Monoclinic SrSF6 from first principles

SrSF6 was built from BaSF6 (C2) by replacing Ba by Sr.

Structure relaxed by PBEsol in our DFT code. Also run on that structure: the hybrid HSE06 (VASP) and the hybrid HISS+SOC (our DFT code). Relaxed separately: the machine-learned potential PET-MAD-S 1.6+D3(BJ).

Computing times, on virtual CPUs of a shared Intel Xeon server
Method | k-points | One run
PBEsol (our DFT code) | 6×6×5 | 52 s on 1 CPU
LMBJ (VASP) | 6×6×5 | not given
HSE06 (VASP) | 3×3×3 | not given
HISS+SOC (our DFT code) | 3×3×3 | 2.6 min on 2 CPUs
HSE06+BSE (VASP) | 6×6×5 | not given
PET-MAD-S 1.6+D3(BJ) | n/a | under 1 s on 1 CPU
One run is the wall time to compute the 8-atom cell from scratch, at fixed geometry with those k-points, plus any analysis of its bands, orbitals and charges, which differs between methods. The time of a method with +BSE in its name includes its semilocal bands and screening, but not the run whose gap it borrows.

The formation energy's elemental references include the S8 molecule. HISS is a doubly range-separated hybrid on PBE, with exact exchange only at middle range.

data_SrSF6
_symmetry_space_group_name_H-M 'C2'
_symmetry_Int_Tables_number 5
_cell_length_a 6.392
_cell_length_b 6.374
_cell_length_c 6.282
_cell_angle_alpha 90
_cell_angle_beta 112.78
_cell_angle_gamma 90
loop_
_atom_site_label
_atom_site_fract_x
_atom_site_fract_y
_atom_site_fract_z
F1 0.05 0.3534 0.6985
F2 0.3268 0.2156 0.1353
F3 0.217 0.0022 0.4581
S1 0 0.5261 0.5
Sr1 0 0.9854 0

S has 4 F at 1.60 to 1.73 Å.

At 0 K, PBEsol finds almost no stiffness against one strain.

Property | Method and value
Band gap (eV) | PBEsol gives 4.48, HSE06 gives 6.27, HISS+SOC gives 7.19
Formation energy (eV/atom) | PBEsol gives −2.450, PET-MAD-S 1.6+D3(BJ) gives −2.631
Volume per atom (Å³) | PBEsol gives 14.75, PET-MAD-S 1.6+D3(BJ) gives 14.37
Mean static permittivity | PBEsol gives 9.1
Bulk modulus (GPa) | PET-MAD-S 1.6+D3(BJ) gives 29
Harmonic-mean hole mass (m_e) | PBEsol gives 3.76
Mean electronic permittivity | PBEsol gives 2.36

In PBEsol the gap is indirect; the valence edge is mainly F p; the conduction edge is mainly S p and F p. Local-orbital PBEsol in the program SIESTA has no result, as it relaxes the parent to another structure. r2SCAN in our DFT code has no result, as it relaxes the parent to another structure. Excitons were added by the Bethe-Salpeter equation (HSE06+BSE, in VASP), on PBEsol bands moved rigidly to the gap of HSE06. In tests, such excitons' binding energies lay up to 35% above those of published calculations. The ions are held still. In a polar crystal their screening weakens the real binding, at times severalfold if it is well under 1 eV. The equation's k-mesh and limited bands can put its refractive index 5% off, or 10% near the absorption edge. HSE06's gap is often 1 to 3 eV too narrow in a wide-gap crystal, and about 1 eV in a thin film, which puts the excitons too low by as much, and an index up to 15% too high. In HSE06+BSE, the lowest direct exciton's binding energy is 2.30 eV, the lowest bright exciton's energy is 4.03 eV and the mean refractive index at 589 nm is 1.66. The binding energy counts from the smallest direct gap, and that exciton is bright.